Monoclinic In6NSb3As2 from first principles

This crystal was built from In6NP3As2 (Cm; itself made from InP by substitution) by replacing P by Sb.

How was it computed?
We optimised the atoms and lattice with plane-wave r2SCAN in our DFT code, keeping the symmetry. For comparison we relaxed it with PBEsol (our DFT code) and the machine-learned potential PET-MAD-S 1.6.

Computing times, on virtual CPUs of a shared AMD EPYC server
Method | k-points | One run
r2SCAN (our DFT code) | 8×8×4 | 4 min on 2 CPUs
r2SCAN (VASP) | 8×8×4 | not given
PBEsol (our DFT code) | 8×8×4 | 2.1 min on 2 CPUs
MS-PBEl (VASP) | 8×8×4 | not given
HSE06 (our DFT code) | 8×8×4 | 2.1 min on 16 CPUs
PET-MAD-S 1.6 | n/a | under 1 s on 1 CPU
One run is the wall time to compute the 12-atom cell from scratch, at fixed geometry with those k-points, plus any analysis of its bands, orbitals and charges, which differs between methods.

The density of states is a broadened average over interpolated bands, and can be 20% or more from the value at the Fermi level itself.

Where are the atoms?
data_In6NSb3As2
_symmetry_space_group_name_H-M 'Cm'
_symmetry_Int_Tables_number 8
_cell_length_a 16.263
_cell_length_b 4.325
_cell_length_c 10.251
_cell_angle_alpha 90
_cell_angle_beta 105.84
_cell_angle_gamma 90
loop_
_atom_site_label
_atom_site_fract_x
_atom_site_fract_y
_atom_site_fract_z
N1 0.2616 0 0.4037
Sb1 0.9788 0 0.3413
Sb2 0.9266 0 0.7319
Sb3 0.6065 0 0.0756
As1 0.6605 0 0.6601
As2 0.3139 0 0.0246
In1 0.3627 0 0.2972
In2 0.1359 0 0.2546
In3 0.0635 0 0.616
In4 0.7741 0 0.511
In5 0.7278 0 0.9245
In6 0.4381 0 0.9096

What does the calculation predict?
Property | Method and value
Formation energy (eV/atom) | r2SCAN gives −0.127, PBEsol gives 0.022, PET-MAD-S 1.6 gives −0.127
Volume per atom (Å³) | r2SCAN gives 28.90, PBEsol gives 28.41, PET-MAD-S 1.6 gives 28.72
Bulk modulus (GPa) | PET-MAD-S 1.6 gives 53
Density of states within 0.4 eV of E_F (states/eV per atom) | r2SCAN gives 0.11, PBEsol gives 0.14

It has no band gap in r2SCAN. It has none in HSE06 either.

What is known of its stability?
At 0 K, PET-MAD-S 1.6 finds no imaginary vibration in a supercell of 24 atoms.